Relaxed structures: ReB2

Biaxial strain was applied to ReB2 in the (10-10) plane. Positive strain is tensile. The atoms and the rest of the lattice relaxed, so that the only stress is the imposed one.

ReB2 (R-3m), relaxed in r2SCAN (our DFT code):
{"group": "R-3m", "cell": {"a": 2.965, "c": 20.984}, "sites": [["B", "6c", 0, 0, 0.1832], ["B", "6c", 0, 0, 0.3282], ["Re", "6c", 0, 0, 0.08]]}

ReB2 (R-3m), relaxed in BEEF-vdW (VASP):
{"group": "R-3m", "cell": {"a": 2.976, "c": 21.166}, "sites": [["B", "6c", 0, 0, 0.183], ["B", "6c", 0, 0, 0.3285], ["Re", "6c", 0, 0, 0.0801]]}

ReB2 (R-3m), relaxed in r2SCAN+SOC (our DFT code):
{"group": "R-3m", "cell": {"a": 2.962, "c": 21.038}, "sites": [["B", "6c", 0, 0, 0.1832], ["B", "6c", 0, 0, 0.3283], ["Re", "6c", 0, 0, 0.0802]]}

ReB2 (R-3m), relaxed in rev-vdW-DF2 (CP2K):
{"group": "R-3m", "cell": {"a": 2.959, "c": 21.15}, "sites": [["B", "6c", 0, 0, 0.1831], ["B", "6c", 0, 0, 0.3278], ["Re", "6c", 0, 0, 0.0804]]}

ReB2 (R-3m), -1.6% biaxial strain in the (10-10) plane, relaxed in r2SCAN (our DFT code):
{"group": "C2/m", "cell": {"a": 5.188, "b": 2.918, "c": 7.097, "beta": 104.11}, "sites": [["B", "4i", 0.1702, 0.5, 0.0144], ["B", "4i", 0.1828, 0, 0.55], ["Re", "4i", 0.0773, 0, 0.2381]]}

ReB2 (R-3m), -1.6% biaxial strain in the (10-10) plane, relaxed in PBEsol (our DFT code):
{"group": "C2/m", "cell": {"a": 5.177, "b": 2.91, "c": 7.08, "beta": 104.16}, "sites": [["B", "4i", 0.1701, 0.5, 0.0147], ["B", "4i", 0.1829, 0, 0.5502], ["Re", "4i", 0.0766, 0, 0.2375]]}

ReB2 (R-3m), -1.6% biaxial strain in the (10-10) plane, relaxed in BEEF-vdW (VASP):
{"group": "C2/m", "cell": {"a": 5.209, "b": 2.928, "c": 7.157, "beta": 104.06}, "sites": [["B", "4i", 0.1698, 0.5, 0.0135], ["B", "4i", 0.1825, 0, 0.5493], ["Re", "4i", 0.0772, 0, 0.2386]]}

ReB2 (R-3m), -0.8% biaxial strain in the (10-10) plane, relaxed in r2SCAN (our DFT code):
{"group": "C2/m", "cell": {"a": 5.161, "b": 2.941, "c": 7.15, "beta": 103.95}, "sites": [["B", "4i", 0.171, 0.5, 0.015], ["B", "4i", 0.1831, 0, 0.5498], ["Re", "4i", 0.0784, 0, 0.239]]}

ReB2 (R-3m), -0.8% biaxial strain in the (10-10) plane, relaxed in PBEsol (our DFT code):
{"group": "C2/m", "cell": {"a": 5.148, "b": 2.933, "c": 7.132, "beta": 103.98}, "sites": [["B", "4i", 0.1709, 0.5, 0.0152], ["B", "4i", 0.1831, 0, 0.55], ["Re", "4i", 0.078, 0, 0.2384]]}

ReB2 (R-3m), -0.8% biaxial strain in the (10-10) plane, relaxed in BEEF-vdW (VASP):
{"group": "C2/m", "cell": {"a": 5.181, "b": 2.952, "c": 7.21, "beta": 103.89}, "sites": [["B", "4i", 0.1706, 0.5, 0.0139], ["B", "4i", 0.1828, 0, 0.5491], ["Re", "4i", 0.0785, 0, 0.2395]]}

ReB2 (R-3m), +0.8% biaxial strain in the (10-10) plane, relaxed in r2SCAN (our DFT code):
{"group": "C2/m", "cell": {"a": 5.111, "b": 2.989, "c": 7.251, "beta": 103.5}, "sites": [["B", "4i", 0.1728, 0.5, 0.0161], ["B", "4i", 0.1833, 0, 0.5496], ["Re", "4i", 0.082, 0, 0.2411]]}

ReB2 (R-3m), +0.8% biaxial strain in the (10-10) plane, relaxed in PBEsol (our DFT code):
{"group": "C2/m", "cell": {"a": 5.095, "b": 2.981, "c": 7.231, "beta": 103.47}, "sites": [["B", "4i", 0.1731, 0.5, 0.0165], ["B", "4i", 0.1833, 0, 0.5497], ["Re", "4i", 0.082, 0, 0.2402]]}

ReB2 (R-3m), +0.8% biaxial strain in the (10-10) plane, relaxed in BEEF-vdW (VASP):
{"group": "C2/m", "cell": {"a": 5.128, "b": 3.0, "c": 7.311, "beta": 103.42}, "sites": [["B", "4i", 0.1725, 0.5, 0.015], ["B", "4i", 0.183, 0, 0.5488], ["Re", "4i", 0.0823, 0, 0.2414]]}

ReB2 (R-3m), +1.6% biaxial strain in the (10-10) plane, relaxed in r2SCAN (our DFT code):
{"group": "C2/m", "cell": {"a": 5.086, "b": 3.012, "c": 7.299, "beta": 103.18}, "sites": [["B", "4i", 0.174, 0.5, 0.0168], ["B", "4i", 0.1832, 0, 0.5495], ["Re", "4i", 0.0846, 0, 0.2422]]}

ReB2 (R-3m), +1.6% biaxial strain in the (10-10) plane, relaxed in PBEsol (our DFT code):
{"group": "C2/m", "cell": {"a": 5.068, "b": 3.004, "c": 7.277, "beta": 103.08}, "sites": [["B", "4i", 0.1746, 0.5, 0.0175], ["B", "4i", 0.1832, 0, 0.5497], ["Re", "4i", 0.0851, 0, 0.2413]]}

ReB2 (R-3m), +1.6% biaxial strain in the (10-10) plane, relaxed in BEEF-vdW (VASP):
{"group": "C2/m", "cell": {"a": 5.102, "b": 3.024, "c": 7.358, "beta": 103.06}, "sites": [["B", "4i", 0.1737, 0.5, 0.0157], ["B", "4i", 0.1829, 0, 0.5487], ["Re", "4i", 0.0853, 0, 0.2426]]}

ReB2 (R-3m), +1.6% biaxial strain in the (10-10) plane, relaxed in r2SCAN+SOC (our DFT code):
{"group": "C2/m", "cell": {"a": 5.078, "b": 3.009, "c": 7.312, "beta": 102.99}, "sites": [["B", "4i", 0.174, 0.5, 0.0164], ["B", "4i", 0.1828, 0, 0.5493], ["Re", "4i", 0.0859, 0, 0.2431]]}

ReB2 (R-3m), +1.6% biaxial strain in the (10-10) plane, relaxed in HSE06 (our DFT code):
{"group": "C2/m", "cell": {"a": 5.076, "b": 3.007, "c": 7.249, "beta": 103.22}, "sites": [["B", "4i", 0.1749, 0.5, 0.019], ["B", "4i", 0.1835, 0, 0.551], ["Re", "4i", 0.0845, 0, 0.2413]]}

ReB2 (R-3m), +1.6% biaxial strain in the (10-10) plane, relaxed in rev-vdW-DF2 (CP2K):
{"group": "C2/m", "cell": {"a": 5.068, "b": 3.006, "c": 7.339, "beta": 102.59}, "sites": [["B", "4i", 0.1758, 0.5, 0.0191], ["B", "4i", 0.1821, 0, 0.5493], ["Re", "4i", 0.0886, 0, 0.2435]]}

ReB2 (R-3m), +1.6% biaxial strain in the (10-10) plane, other dimensions held, relaxed in r2SCAN (our DFT code):
{"group": "C2/m", "cell": {"a": 5.136, "b": 3.012, "c": 7.31, "beta": 103.54}, "sites": [["B", "4i", 0.173, 0.5, 0.0165], ["B", "4i", 0.1834, 0, 0.5497], ["Re", "4i", 0.0821, 0, 0.242]]}

ReB2 (R-3m), +1.6% biaxial strain in the (10-10) plane, other dimensions held, relaxed in PBEsol (our DFT code):
{"group": "C2/m", "cell": {"a": 5.121, "b": 3.004, "c": 7.291, "beta": 103.54}, "sites": [["B", "4i", 0.1733, 0.5, 0.017], ["B", "4i", 0.1835, 0, 0.5498], ["Re", "4i", 0.082, 0, 0.241]]}

ReB2 (R-3m), +1.6% biaxial strain in the (10-10) plane, other dimensions held, relaxed in BEEF-vdW (VASP):
{"group": "C2/m", "cell": {"a": 5.155, "b": 3.024, "c": 7.371, "beta": 103.48}, "sites": [["B", "4i", 0.1727, 0.5, 0.0154], ["B", "4i", 0.1832, 0, 0.5488], ["Re", "4i", 0.0824, 0, 0.2423]]}
